Relaxed structures: Bi2AsSe

One point defect at a time was put into Bi2AsSe: Bi vacancy; As-on-Bi antisite. The perfect cell has 28 atoms. Its lattice was held, and the atoms relaxed.

Bi2AsSe (R-3m), relaxed in LDA (CP2K):
{"group": "R-3m", "cell": {"a": 4.085, "c": 21.999}, "sites": [["As", "3a", 0, 0, 0], ["Bi", "6c", 0, 0, 0.2535], ["Se", "3b", 0, 0, 0.5]]}

A neutral Bi vacancy in Bi2AsSe (R-3m), 28-atom cell, relaxed in r2SCAN (our DFT code):
{"group": "R3", "cell": {"a": 10.919, "c": 22.451}, "sites": [["As", "3a", 0, 0, 0.5708], ["As", "9b", 0.0486, 0.8096, 0.2359], ["As", "9b", 0.1403, 0.4275, 0.568], ["Bi", "3a", 0, 0, 0.8293], ["Bi", "9b", 0.0385, 0.8021, 0.4993], ["Bi", "9b", 0.056, 0.8108, 0.9885], ["Bi", "9b", 0.1395, 0.4299, 0.8257], ["Bi", "9b", 0.1397, 0.4186, 0.3215], ["Se", "3a", 0, 0, 0.0679], ["Se", "9b", 0.0459, 0.8074, 0.7333], ["Se", "9b", 0.1379, 0.4185, 0.0658]]}

A neutral Bi vacancy in Bi2AsSe (R-3m), 28-atom cell, relaxed in PBEsol (our DFT code):
{"group": "R3", "cell": {"a": 10.782, "c": 22.364}, "sites": [["As", "3a", 0, 0, 0.1441], ["As", "9b", 0.0484, 0.8115, 0.8081], ["As", "9b", 0.1411, 0.4279, 0.1413], ["Bi", "3a", 0, 0, 0.3977], ["Bi", "9b", 0.0371, 0.8005, 0.0682], ["Bi", "9b", 0.0535, 0.809, 0.5576], ["Bi", "9b", 0.1379, 0.4289, 0.3944], ["Bi", "9b", 0.1404, 0.42, 0.8909], ["Se", "3a", 0, 0, 0.64], ["Se", "9b", 0.0463, 0.8086, 0.3079], ["Se", "9b", 0.1396, 0.4204, 0.6411]]}

A neutral Bi vacancy in Bi2AsSe (R-3m), 28-atom cell, relaxed in LDA (CP2K):
{"group": "R3", "cell": {"a": 10.807, "c": 21.999}, "sites": [["As", "3a", 0, 0, 0.5719], ["As", "9b", 0.0484, 0.8105, 0.2364], ["As", "9b", 0.1411, 0.4278, 0.5695], ["Bi", "3a", 0, 0, 0.827], ["Bi", "9b", 0.0373, 0.8007, 0.4973], ["Bi", "9b", 0.0539, 0.8095, 0.9866], ["Bi", "9b", 0.1373, 0.4285, 0.8233], ["Bi", "9b", 0.1408, 0.42, 0.3198], ["Se", "3a", 0, 0, 0.069], ["Se", "9b", 0.0471, 0.809, 0.7358], ["Se", "9b", 0.1398, 0.4209, 0.0691]]}

A neutral As-on-Bi antisite in Bi2AsSe (R-3m), 28-atom cell, relaxed in r2SCAN (our DFT code):
{"group": "R3", "cell": {"a": 10.919, "c": 22.451}, "sites": [["As", "3a", 0, 0, 0.3043], ["As", "3a", 0, 0, 0.5692], ["As", "9b", 0.0479, 0.8314, 0.2461], ["As", "9b", 0.1569, 0.4321, 0.5683], ["Bi", "3a", 0, 0, 0.8277], ["Bi", "9b", 0.0475, 0.8083, 0.4923], ["Bi", "9b", 0.06, 0.8114, 0.9847], ["Bi", "9b", 0.139, 0.4202, 0.3182], ["Bi", "9b", 0.1437, 0.4197, 0.823], ["Se", "3a", 0, 0, 0.0734], ["Se", "9b", 0.041, 0.797, 0.7297], ["Se", "9b", 0.1257, 0.4247, 0.0795]]}

A neutral As-on-Bi antisite in Bi2AsSe (R-3m), 28-atom cell, relaxed in PBEsol (our DFT code):
{"group": "R3", "cell": {"a": 10.782, "c": 22.364}, "sites": [["As", "3a", 0, 0, 0.1415], ["As", "3a", 0, 0, 0.8786], ["As", "9b", 0.0462, 0.8282, 0.8166], ["As", "9b", 0.1532, 0.43, 0.1409], ["Bi", "3a", 0, 0, 0.3967], ["Bi", "9b", 0.0427, 0.8049, 0.0627], ["Bi", "9b", 0.0587, 0.8135, 0.5564], ["Bi", "9b", 0.1401, 0.4235, 0.8895], ["Bi", "9b", 0.1404, 0.4227, 0.3948], ["Se", "3a", 0, 0, 0.6444], ["Se", "9b", 0.0438, 0.8016, 0.3049], ["Se", "9b", 0.1332, 0.4292, 0.6472]]}

A neutral As-on-Bi antisite in Bi2AsSe (R-3m), 28-atom cell, relaxed in LDA (CP2K):
{"group": "R3", "cell": {"a": 10.807, "c": 21.999}, "sites": [["As", "3a", 0, 0, 0.3096], ["As", "3a", 0, 0, 0.569], ["As", "9b", 0.0454, 0.8295, 0.2459], ["As", "9b", 0.1537, 0.4304, 0.5689], ["Bi", "3a", 0, 0, 0.8256], ["Bi", "9b", 0.0426, 0.8045, 0.4919], ["Bi", "9b", 0.058, 0.8126, 0.9848], ["Bi", "9b", 0.1398, 0.4228, 0.8232], ["Bi", "9b", 0.1413, 0.423, 0.3178], ["Se", "3a", 0, 0, 0.0731], ["Se", "9b", 0.0441, 0.8014, 0.7326], ["Se", "9b", 0.133, 0.4301, 0.0758]]}
